Monoclinic Tl2Cu2ZrS4 from first principles

The starting structure is a calculated one from the Alexandria database (agm004559727).

How was it computed?
The geometry is from HSE06 (420 eV cutoff) under symmetry constraints. Single-point runs followed with r2SCAN+SOC. Values from r2SCAN and the machine-learned potential PET-MAD-S 1.6 follow a separate relaxation.

Computing times, on virtual CPUs of a shared Intel Xeon server
Method | k-points | One run
HSE06 | 7×4×4 | 2.1 min on 4 CPUs
r2SCAN | 7×4×4 | 1.7 min on 2 CPUs
r2SCAN+SOC | 7×4×4 | 2.7 min on 2 CPUs
PET-MAD-S 1.6 | n/a | under 1 s on 1 CPU
One run is the wall time to compute the 9-atom cell from scratch, at fixed geometry with those k-points, plus any analysis of its bands, orbitals and charges, which differs between methods.

The formation energy's elemental references include the S8 molecule.

What does the calculation predict?
Property | Method and value
Band gap (eV) | HSE06 gives 1.20, r2SCAN gives 0.43, r2SCAN+SOC gives 0.56
Formation energy (eV/atom) | HSE06 gives −0.882, r2SCAN gives −0.923, PET-MAD-S 1.6 gives −0.930
Volume per atom (Å³) | HSE06 gives 21.49, r2SCAN gives 21.23, PET-MAD-S 1.6 gives 21.35
Bulk modulus (GPa) | PET-MAD-S 1.6 gives 43
Harmonic-mean electron mass (m_e) | r2SCAN gives 0.463, r2SCAN+SOC gives 0.489
Shear modulus (GPa) | PET-MAD-S 1.6 gives 20
Debye temperature from elasticity (K) | PET-MAD-S 1.6 gives 211

In HSE06 the gap is direct.

What is known of its stability?
At 0 K, PBEsol in a DFT program finds no imaginary vibration at the zone centre.

Where are the atoms?
The crystal is monoclinic (C2/m). Its primitive cell in fractional coordinates:
a, b, c = 3.801, 7.216, 7.727 Å; α, β, γ = 108.2°, 90°, 105.27°
S 0.1938 0.3875 0.1723
S 0.8062 0.6125 0.8277
S 0.484 0.968 0.2182
S 0.516 0.032 0.7818
Cu 0.3205 0.6411 0.0152
Cu 0.6795 0.3589 0.9848
Zr 0 0 0
Tl 0.1415 0.2829 0.5789
Tl 0.8585 0.7171 0.4211

Zr has 6 S at 2.59 to 2.60 Å.